Lu2In3Al3 (Pmm2)

Lu2In3Al3 was modelled from Lu2In3Ga3 (Pmm2; itself made from LuIn3 by substitution) by replacing Ga by Al.

We optimised the atoms and lattice with plane-wave PBE in GPAW, keeping the symmetry. For comparison we relaxed it with the machine-learned potential PET-OMAD-S.

Computing times, on virtual CPUs of a shared server
Method | k-points | One run
PBE (GPAW) | 9×6×6 | 2.6 min on 8 CPUs
PET-OMAD-S | n/a | under 1 s on 1 CPU
One run is the wall time to compute the 8-atom cell from scratch, at fixed geometry with those k-points, plus any analysis of its bands, orbitals and charges, which differs between methods.

The density of states is a broadened average over interpolated bands, and can be 20% or more from the value at the Fermi level itself. In a related crystal, the density of states at E_F still moved on a denser k-mesh.

The crystal is orthorhombic (Pmm2). Its primitive cell in extended XYZ format, in Å:
8
Lattice="4.3614 0 0 0 6.2374 0 0 0 6.2692" pbc="T T T"
Al 2.181 4.587 1.493
Al 0 3.119 0.066
Al 2.181 1.65 1.493
In 2.181 4.632 4.76
In 2.181 1.606 4.76
In 0 0 3.099
Lu 0 0 0.079
Lu 0 3.119 3.059

Property | Method and value
Formation energy (eV/atom) | PBE gives −0.318, PET-OMAD-S gives −0.340
Volume per atom (Å³) | PBE gives 21.32, PET-OMAD-S gives 20.72
Bulk modulus (GPa) | PET-OMAD-S gives 69
Density of states at E_F (states/eV per atom) | PBE gives 0.37

It has no band gap in PBE.

At 0 K, PET-OMAD-S finds no imaginary vibration in a supercell of 64 atoms.